Relaxed structures: In3Al2Sb2As3

Biaxial strain was applied to In3Al2Sb2As3 in the (010) plane. Positive strain is tensile. Indices refer to the conventional cell of the ordered crystal (Imm2). The atoms and the rest of the lattice relaxed, so that the only stress is the imposed one.

In3Al2Sb2As3 (Imm2), relaxed in N12 (VASP):
{"group": "Imm2", "cell": {"a": 4.292, "b": 4.311, "c": 30.344}, "sites": [["Al", "2b", 0, 0.5, 0.0634], ["Al", "2b", 0, 0.5, 0.6487], ["As", "2a", 0, 0, 0.1905], ["As", "2a", 0, 0, 0.6064], ["As", "2a", 0, 0, 0.7911], ["In", "2b", 0, 0.5, 0.2409], ["In", "2b", 0, 0.5, 0.4557], ["In", "2b", 0, 0.5, 0.8411], ["Sb", "2a", 0, 0, 0.0135], ["Sb", "2a", 0, 0, 0.3987]]}

In3Al2Sb2As3 (Imm2), +1% biaxial strain in the (010) plane, relaxed in r2SCAN (VASP):
{"group": "Imm2", "cell": {"a": 4.31, "b": 4.362, "c": 30.862}, "sites": [["Al", "2a", 0, 0, 0.4369], ["Al", "2a", 0, 0, 0.8507], ["As", "2b", 0, 0.5, 0.2088], ["As", "2b", 0, 0.5, 0.3939], ["As", "2b", 0, 0.5, 0.8091], ["In", "2a", 0, 0, 0.0444], ["In", "2a", 0, 0, 0.2584], ["In", "2a", 0, 0, 0.6585], ["Sb", "2b", 0, 0.5, 0.6017], ["Sb", "2b", 0, 0.5, 0.9875]]}

In3Al2Sb2As3 (Imm2), +1% biaxial strain in the (010) plane, relaxed in PBEsol (VASP):
{"group": "Imm2", "cell": {"a": 4.303, "b": 4.356, "c": 30.693}, "sites": [["Al", "2b", 0, 0.5, 0.437], ["Al", "2b", 0, 0.5, 0.8507], ["As", "2a", 0, 0, 0.2087], ["As", "2a", 0, 0, 0.394], ["As", "2a", 0, 0, 0.8089], ["In", "2b", 0, 0.5, 0.0446], ["In", "2b", 0, 0.5, 0.2582], ["In", "2b", 0, 0.5, 0.6584], ["Sb", "2a", 0, 0, 0.6017], ["Sb", "2a", 0, 0, 0.9878]]}

In3Al2Sb2As3 (Imm2), +1% biaxial strain in the (010) plane, relaxed in N12 (VASP):
{"group": "Imm2", "cell": {"a": 4.284, "b": 4.335, "c": 30.646}, "sites": [["Al", "2b", 0, 0.5, 0.4366], ["Al", "2b", 0, 0.5, 0.8511], ["As", "2a", 0, 0, 0.209], ["As", "2a", 0, 0, 0.3939], ["As", "2a", 0, 0, 0.8096], ["In", "2b", 0, 0.5, 0.0441], ["In", "2b", 0, 0.5, 0.2588], ["In", "2b", 0, 0.5, 0.6586], ["Sb", "2a", 0, 0, 0.6015], ["Sb", "2a", 0, 0, 0.9869]]}

In3Al2Sb2As3 (Imm2), +2% biaxial strain in the (010) plane, relaxed in r2SCAN (VASP):
{"group": "Imm2", "cell": {"a": 4.285, "b": 4.405, "c": 31.167}, "sites": [["Al", "2b", 0, 0.5, 0.4369], ["Al", "2b", 0, 0.5, 0.8506], ["As", "2a", 0, 0, 0.2089], ["As", "2a", 0, 0, 0.3942], ["As", "2a", 0, 0, 0.8092], ["In", "2b", 0, 0.5, 0.0442], ["In", "2b", 0, 0.5, 0.2581], ["In", "2b", 0, 0.5, 0.6581], ["Sb", "2a", 0, 0, 0.6019], ["Sb", "2a", 0, 0, 0.9879]]}

In3Al2Sb2As3 (Imm2), +2% biaxial strain in the (010) plane, relaxed in PBEsol (VASP):
{"group": "Imm2", "cell": {"a": 4.274, "b": 4.399, "c": 30.997}, "sites": [["Al", "2a", 0, 0, 0.4369], ["Al", "2a", 0, 0, 0.8505], ["As", "2b", 0, 0.5, 0.2088], ["As", "2b", 0, 0.5, 0.3943], ["As", "2b", 0, 0.5, 0.809], ["In", "2a", 0, 0, 0.0443], ["In", "2a", 0, 0, 0.2579], ["In", "2a", 0, 0, 0.658], ["Sb", "2b", 0, 0.5, 0.602], ["Sb", "2b", 0, 0.5, 0.9882]]}

In3Al2Sb2As3 (Imm2), +2% biaxial strain in the (010) plane, relaxed in N12 (VASP):
{"group": "Imm2", "cell": {"a": 4.258, "b": 4.378, "c": 30.949}, "sites": [["Al", "2b", 0, 0.5, 0.4366], ["Al", "2b", 0, 0.5, 0.8509], ["As", "2a", 0, 0, 0.2091], ["As", "2a", 0, 0, 0.3942], ["As", "2a", 0, 0, 0.8097], ["In", "2b", 0, 0.5, 0.0438], ["In", "2b", 0, 0.5, 0.2584], ["In", "2b", 0, 0.5, 0.6582], ["Sb", "2a", 0, 0, 0.6018], ["Sb", "2a", 0, 0, 0.9872]]}

In3Al2Sb2As3 (Imm2), +3% biaxial strain in the (010) plane, relaxed in r2SCAN (VASP):
{"group": "Imm2", "cell": {"a": 4.263, "b": 4.448, "c": 31.473}, "sites": [["Al", "2b", 0, 0.5, 0.4369], ["Al", "2b", 0, 0.5, 0.8505], ["As", "2a", 0, 0, 0.209], ["As", "2a", 0, 0, 0.3944], ["As", "2a", 0, 0, 0.8092], ["In", "2b", 0, 0.5, 0.0441], ["In", "2b", 0, 0.5, 0.2578], ["In", "2b", 0, 0.5, 0.6578], ["Sb", "2a", 0, 0, 0.6021], ["Sb", "2a", 0, 0, 0.9882]]}

In3Al2Sb2As3 (Imm2), +3% biaxial strain in the (010) plane, relaxed in PBEsol (VASP):
{"group": "Imm2", "cell": {"a": 4.25, "b": 4.442, "c": 31.301}, "sites": [["Al", "2a", 0, 0, 0.4369], ["Al", "2a", 0, 0, 0.8504], ["As", "2b", 0, 0.5, 0.2089], ["As", "2b", 0, 0.5, 0.3945], ["As", "2b", 0, 0.5, 0.8091], ["In", "2a", 0, 0, 0.0441], ["In", "2a", 0, 0, 0.2576], ["In", "2a", 0, 0, 0.6577], ["Sb", "2b", 0, 0.5, 0.6022], ["Sb", "2b", 0, 0.5, 0.9886]]}

In3Al2Sb2As3 (Imm2), +3% biaxial strain in the (010) plane, relaxed in N12 (VASP):
{"group": "Imm2", "cell": {"a": 4.236, "b": 4.421, "c": 31.253}, "sites": [["Al", "2a", 0, 0, 0.4366], ["Al", "2a", 0, 0, 0.8508], ["As", "2b", 0, 0.5, 0.2092], ["As", "2b", 0, 0.5, 0.3945], ["As", "2b", 0, 0.5, 0.8098], ["In", "2a", 0, 0, 0.0436], ["In", "2a", 0, 0, 0.2582], ["In", "2a", 0, 0, 0.6579], ["Sb", "2b", 0, 0.5, 0.6019], ["Sb", "2b", 0, 0.5, 0.9875]]}

In3Al2Sb2As3 (Imm2), +3% biaxial strain in the (010) plane, other dimensions held, relaxed in r2SCAN (VASP):
{"group": "Imm2", "cell": {"a": 4.337, "b": 4.448, "c": 31.473}, "sites": [["Al", "2b", 0, 0.5, 0.4372], ["Al", "2b", 0, 0.5, 0.8506], ["As", "2a", 0, 0, 0.2088], ["As", "2a", 0, 0, 0.3942], ["As", "2a", 0, 0, 0.809], ["In", "2b", 0, 0.5, 0.0444], ["In", "2b", 0, 0.5, 0.258], ["In", "2b", 0, 0.5, 0.6581], ["Sb", "2a", 0, 0, 0.6019], ["Sb", "2a", 0, 0, 0.9879]]}

In3Al2Sb2As3 (Imm2), +3% biaxial strain in the (010) plane, other dimensions held, relaxed in PBEsol (VASP):
{"group": "Imm2", "cell": {"a": 4.332, "b": 4.442, "c": 31.301}, "sites": [["Al", "2a", 0, 0, 0.4372], ["Al", "2a", 0, 0, 0.8506], ["As", "2b", 0, 0.5, 0.2087], ["As", "2b", 0, 0.5, 0.3943], ["As", "2b", 0, 0.5, 0.8088], ["In", "2a", 0, 0, 0.0445], ["In", "2a", 0, 0, 0.2579], ["In", "2a", 0, 0, 0.658], ["Sb", "2b", 0, 0.5, 0.6019], ["Sb", "2b", 0, 0.5, 0.9883]]}

In3Al2Sb2As3 (Imm2), +3% biaxial strain in the (010) plane, other dimensions held, relaxed in N12 (VASP):
{"group": "Imm2", "cell": {"a": 4.311, "b": 4.421, "c": 31.253}, "sites": [["Al", "2b", 0, 0.5, 0.4368], ["Al", "2b", 0, 0.5, 0.851], ["As", "2a", 0, 0, 0.209], ["As", "2a", 0, 0, 0.3942], ["As", "2a", 0, 0, 0.8095], ["In", "2b", 0, 0.5, 0.0439], ["In", "2b", 0, 0.5, 0.2584], ["In", "2b", 0, 0.5, 0.6582], ["Sb", "2a", 0, 0, 0.6017], ["Sb", "2a", 0, 0, 0.9873]]}
